Hexagonal Ca2AgAuAs2 from first principles

The starting structure is a calculated one from the Open Quantum Materials Database.

How was it computed?
The geometry is from r2SCAN (VASP, 500 eV cutoff) under symmetry constraints. Values from PBEsol (Quantum ESPRESSO) and the machine-learned potential MACE-MPA-0 follow a separate relaxation.

Computing times, on virtual CPUs of a shared Intel Xeon server
Method | k-points | One run
r2SCAN (VASP) | 10×10×5 | not given
r2SCAN (GPAW) | 10×10×5 | 2.1 min on 8 CPUs
PBEsol (Quantum ESPRESSO) | 10×10×5 | not given
SCAN (VASP) | 10×10×5 | not given
r2SCAN-L (VASP) | 10×10×5 | not given
HSE06 (VASP) | 10×10×6 | not given
MACE-MPA-0 | n/a | under 1 s on 1 CPU
One run is the wall time to compute the 6-atom cell from scratch, at fixed geometry with those k-points, plus any analysis of its bands, orbitals and charges, which differs between methods. HSE06 (VASP) takes its exact exchange from every second k-point along each axis.

The density of states is a broadened average over interpolated bands, and can be 20% or more from the value at the Fermi level itself.

Where are the atoms?
The crystal is hexagonal (P-6m2). Its primitive cell in JSON:
{"lattice_angstrom": [[4.4322, 0.0, 0.0], [-2.2161, 3.8384, 0.0], [0.0, 0.0, 7.9051]], "species": ["Ca", "Ca", "As", "As", "Ag", "Au"], "fractional": [[0.0, 0.0, 0.2503], [0.0, 0.0, 0.7497], [0.3333, 0.6667, 0.5], [0.6667, 0.3333, 0.0], [0.3333, 0.6667, 0.0], [0.6667, 0.3333, 0.5]]}

What does the calculation predict?
Property | r2SCAN | PBEsol | MACE-MPA-0
Formation energy (eV/atom) | −0.932 | −0.818 | −0.802
Volume per atom (Å³) | 22.41 | 21.74 | 22.70
Bulk modulus (GPa) | n/a | n/a | 56
Density of states at E_F (states/eV per atom) | 0.02 | 0.05 | n/a

It has no band gap in r2SCAN. It has none in HSE06 either.

What is known of its stability?
At 0 K, MACE-MPA-0 finds a vibration that is very soft or unstable.